Relaxed structures: TiZn3

A uniaxial stress strained TiZn3 along [110]. Positive strain is tensile. The atoms and the rest of the lattice relaxed, so that the only stress is the imposed one.

TiZn3 (Pm-3m), -1% uniaxial strain along [110], relaxed in PBEsol (GPAW):
{"group": "Cmmm", "cell": {"a": 5.396, "b": 5.422, "c": 3.904}, "sites": [["Ti", "2a", 0, 0, 0], ["Zn", "2b", 0, 0.5, 0], ["Zn", "4f", 0.25, 0.25, 0.5]]}

TiZn3 (Pm-3m), +1% uniaxial strain along [110], relaxed in PBEsol (GPAW):
{"group": "Cmmm", "cell": {"a": 5.485, "b": 5.505, "c": 3.798}, "sites": [["Ti", "2a", 0, 0, 0], ["Zn", "2b", 0, 0.5, 0], ["Zn", "4f", 0.25, 0.25, 0.5]]}

TiZn3 (Pm-3m), +2% uniaxial strain along [110], relaxed in PBEsol (GPAW):
{"group": "Cmmm", "cell": {"a": 5.51, "b": 5.56, "c": 3.753}, "sites": [["Ti", "2a", 0, 0, 0], ["Zn", "2b", 0, 0.5, 0], ["Zn", "4f", 0.25, 0.25, 0.5]]}

TiZn3 (Pm-3m), +2% uniaxial strain along [110], other dimensions held, relaxed in PBEsol (GPAW):
{"group": "Cmmm", "cell": {"a": 5.451, "b": 5.56, "c": 3.854}, "sites": [["Ti", "2a", 0, 0, 0], ["Zn", "2b", 0, 0.5, 0], ["Zn", "4f", 0.25, 0.25, 0.5]]}
